Relaxed structures: NiCu5Al2

Biaxial strain was applied to NiCu5Al2 in the (11-20) plane. Positive strain is tensile. Indices refer to the conventional cell of the ordered crystal (R-3m). On the cubic axes of the simpler crystal in which Cu and Ni aren't told apart, (11-20) is of the type {110}. The atoms and the rest of the lattice relaxed, so that the only stress is the imposed one.

NiCu5Al2 (R-3m), relaxed in PBEsol (VASP):
{"group": "R-3m", "cell": {"a": 4.056, "c": 19.924}, "sites": [["Al", "6c", 0, 0, 0.2476], ["Cu", "3a", 0, 0, 0], ["Cu", "6c", 0, 0, 0.1246], ["Cu", "6c", 0, 0, 0.3745], ["Ni", "3b", 0, 0, 0.5]]}

NiCu5Al2 (R-3m), -1% biaxial strain in the (11-20) plane, relaxed in PBEsol (VASP):
{"group": "C2/m", "cell": {"a": 6.955, "b": 4.085, "c": 6.971, "beta": 109.42}, "sites": [["Al", "4i", 0.2481, 0, 0.7431], ["Cu", "2a", 0, 0, 0], ["Cu", "4i", 0.1244, 0, 0.3736], ["Cu", "4i", 0.1255, 0.5, 0.8766], ["Ni", "2d", 0, 0.5, 0.5]]}

NiCu5Al2 (R-3m), -2% biaxial strain in the (11-20) plane, relaxed in PBEsol (VASP):
{"group": "C2/m", "cell": {"a": 6.885, "b": 4.113, "c": 6.901, "beta": 109.42}, "sites": [["Al", "4i", 0.2486, 0, 0.7433], ["Cu", "2a", 0, 0, 0], ["Cu", "4i", 0.1243, 0, 0.3734], ["Cu", "4i", 0.1255, 0.5, 0.8768], ["Ni", "2d", 0, 0.5, 0.5]]}

NiCu5Al2 (R-3m), -3% biaxial strain in the (11-20) plane, relaxed in PBEsol (VASP):
{"group": "C2/m", "cell": {"a": 6.815, "b": 4.141, "c": 6.831, "beta": 109.42}, "sites": [["Al", "4i", 0.2489, 0, 0.7434], ["Cu", "2a", 0, 0, 0], ["Cu", "4i", 0.1242, 0, 0.3732], ["Cu", "4i", 0.1255, 0.5, 0.877], ["Ni", "2d", 0, 0.5, 0.5]]}

NiCu5Al2 (R-3m), -3% biaxial strain in the (11-20) plane, other dimensions held, relaxed in PBEsol (VASP):
{"group": "C2/m", "cell": {"a": 6.815, "b": 4.056, "c": 6.831, "beta": 109.42}, "sites": [["Al", "4i", 0.2485, 0, 0.7435], ["Cu", "2a", 0, 0, 0], ["Cu", "4i", 0.1243, 0, 0.3734], ["Cu", "4i", 0.1255, 0.5, 0.8769], ["Ni", "2d", 0, 0.5, 0.5]]}
